Relaxed structures: Ca2PdNi3As4

One point defect at a time was put into Ca2PdNi3As4: Ca vacancy; Pd-on-Ca antisite; Ni vacancy (4-fold site). The perfect cell has 30 atoms. Its lattice was held, and the atoms relaxed.

A neutral Ca vacancy in Ca2PdNi3As4 (P-4m2), 30-atom cell, relaxed in r2SCAN:
29
Lattice="4.1759 4.1759 0 -4.1759 8.3517 0 0 0 9.6518" pbc="T T T"
Pd 2.085 2.087 0.017
Ni 0.019 4.172 0.012
Ni 4.156 4.179 0.012
Pd -2.088 6.264 0.011
Pd 2.091 6.265 0.017
Ni 0 8.352 0.022
As 2.088 4.176 1.349
As -2.081 4.174 1.38
As -2.094 8.354 1.38
Ca 0.01 6.253 2.453
Ca -0.01 10.45 2.453
Ni 2.088 4.176 3.662
Ni -2.074 8.337 3.705
Ni 2.074 8.367 3.705
As -0.004 0.024 4.78
As 2.062 2.09 4.78
As 0.004 4.152 4.78
As 2.114 6.262 4.78
As 0 8.352 4.847
As -2.088 6.264 4.851
Ni 0 2.088 5.971
Ni 0.024 6.244 5.959
Ni -0.024 10.46 5.959
Ca -2.084 4.174 7.205
Ca 2.088 4.176 7.194
Ca -2.092 8.353 7.205
As 0 2.088 8.301
As 0.007 6.26 8.296
As -0.007 10.444 8.296

A neutral Ca vacancy in Ca2PdNi3As4 (P-4m2), 30-atom cell, relaxed in PBEsol:
29
Lattice="4.1375 4.1375 0 -4.1375 8.2751 0 0 0 9.6238" pbc="T T T"
Pd 2.067 2.071 0.015
Ni 0.014 4.141 0.007
Ni 4.123 4.134 0.007
Pd -2.069 6.206 0.011
Pd 2.071 6.204 0.015
Ni 0 8.275 0.017
As 2.069 4.138 1.349
As -2.053 4.13 1.371
As -2.085 8.283 1.371
Ca 0.007 6.201 2.441
Ca -0.007 10.349 2.441
Ni 2.069 4.138 3.638
Ni -2.052 8.256 3.674
Ni 2.052 8.294 3.674
As -0.003 0.023 4.767
As 2.044 2.07 4.766
As 0.003 4.115 4.767
As -2.069 6.206 4.839
As 2.093 6.205 4.766
As 0 8.275 4.835
Ni 0 2.069 5.976
Ni 0.023 6.187 5.961
Ni -0.023 10.363 5.961
Ca -2.064 4.136 7.189
Ca 2.069 4.138 7.176
Ca -2.074 8.277 7.189
As 0 2.069 8.283
As 0.005 6.205 8.274
As -0.005 10.345 8.274

A neutral Pd-on-Ca antisite in Ca2PdNi3As4 (P-4m2), 30-atom cell, relaxed in r2SCAN:
30
Lattice="4.1759 4.1759 0 -4.1759 8.3517 0 0 0 9.6518" pbc="T T T"
Ni -0.004 0.048 0.048
Ni 0.004 4.127 0.048
Pd 2.072 6.268 0.012
Pd -2.072 10.435 0.012
Pd -2.088 6.264 0.053
Ni 0 8.352 0.052
As 2.088 4.176 1.364
As 2.084 8.345 1.405
As -2.084 8.359 1.405
Pd 0 2.088 1.816
Ca 0.01 6.25 2.482
Ca -0.01 10.453 2.482
Ni 2.088 4.176 3.669
Ni 2.09 8.343 3.724
Ni -2.09 8.361 3.724
As -0.002 0.012 4.812
As 2.079 2.093 4.817
As 0.002 4.164 4.812
As 2.096 6.259 4.817
As -2.088 6.264 4.86
As 0 8.352 4.866
Ni 0 2.088 5.953
Ni 0.008 6.25 5.999
Ni -0.008 10.454 5.999
Ca 2.088 4.176 7.21
Ca -2.086 8.353 7.227
Ca 2.086 8.35 7.227
As 0 2.088 8.263
As -0.003 6.245 8.332
As 0.003 10.459 8.332

A neutral Pd-on-Ca antisite in Ca2PdNi3As4 (P-4m2), 30-atom cell, relaxed in PBEsol:
30
Lattice="4.1375 4.1375 0 -4.1375 8.2751 0 0 0 9.6238" pbc="T T T"
Ni -0.001 0.039 0.043
Ni 0.001 4.098 0.043
Pd 2.062 6.204 0.013
Ni 0 8.275 0.042
Pd -2.062 10.346 0.013
Pd -2.069 6.206 0.051
As 2.069 4.138 1.362
As -2.074 8.288 1.393
As 2.074 8.262 1.393
Pd 0 2.069 1.845
Ca 0.008 6.196 2.468
Ca -0.008 10.355 2.468
Ni 2.069 4.138 3.641
Ni -2.063 4.124 3.688
Ni -2.075 8.288 3.688
As -0.003 0.011 4.798
As 2.06 2.075 4.805
As 0.003 4.126 4.798
As -2.069 6.206 4.841
As 2.077 6.2 4.805
As 0 8.275 4.847
Ni 0 2.069 5.963
Ni 0.005 6.195 5.999
Ni -0.005 10.355 5.999
Ca 2.069 4.138 7.192
Ca -2.067 8.276 7.21
Ca 2.067 8.274 7.21
As 0 2.069 8.25
As -0.003 6.193 8.309
As 0.003 10.357 8.309

A neutral Ni vacancy (4-fold site) in Ca2PdNi3As4 (P-4m2), 30-atom cell, relaxed in r2SCAN:
{"group": "C222", "cell": {"a": 5.906, "b": 17.717, "c": 9.652}, "sites": [["As", "2c", 0, 0.5, 0.5], ["As", "2d", 0, 0, 0.5], ["As", "4h", 0, 0.1663, 0.5], ["As", "4h", 0, 0.3324, 0.5], ["As", "4k", 0.25, 0.25, 0.1427], ["As", "8l", 0.2313, 0.4107, 0.8562], ["Ca", "4k", 0.25, 0.25, 0.7456], ["Ca", "8l", 0.2421, 0.0815, 0.248], ["Ni", "4g", 0, 0.3313, 0], ["Ni", "4k", 0.25, 0.25, 0.383], ["Ni", "8l", 0.2476, 0.4163, 0.6169], ["Pd", "2b", 0, 0.5, 0], ["Pd", "4g", 0, 0.1666, 0]]}

A neutral Ni vacancy (4-fold site) in Ca2PdNi3As4 (P-4m2), 30-atom cell, relaxed in PBEsol:
{"group": "C222", "cell": {"a": 5.851, "b": 17.554, "c": 9.624}, "sites": [["As", "2c", 0, 0.5, 0.5], ["As", "2d", 0, 0, 0.5], ["As", "4h", 0, 0.1663, 0.5], ["As", "4h", 0, 0.3328, 0.5], ["As", "4k", 0.25, 0.25, 0.1426], ["As", "8l", 0.2337, 0.4113, 0.8578], ["Ca", "4k", 0.25, 0.25, 0.746], ["Ca", "8l", 0.2439, 0.0819, 0.2485], ["Ni", "4g", 0, 0.3311, 0], ["Ni", "4k", 0.25, 0.25, 0.3815], ["Ni", "8l", 0.2484, 0.4166, 0.6193], ["Pd", "2b", 0, 0.5, 0], ["Pd", "4g", 0, 0.167, 0]]}
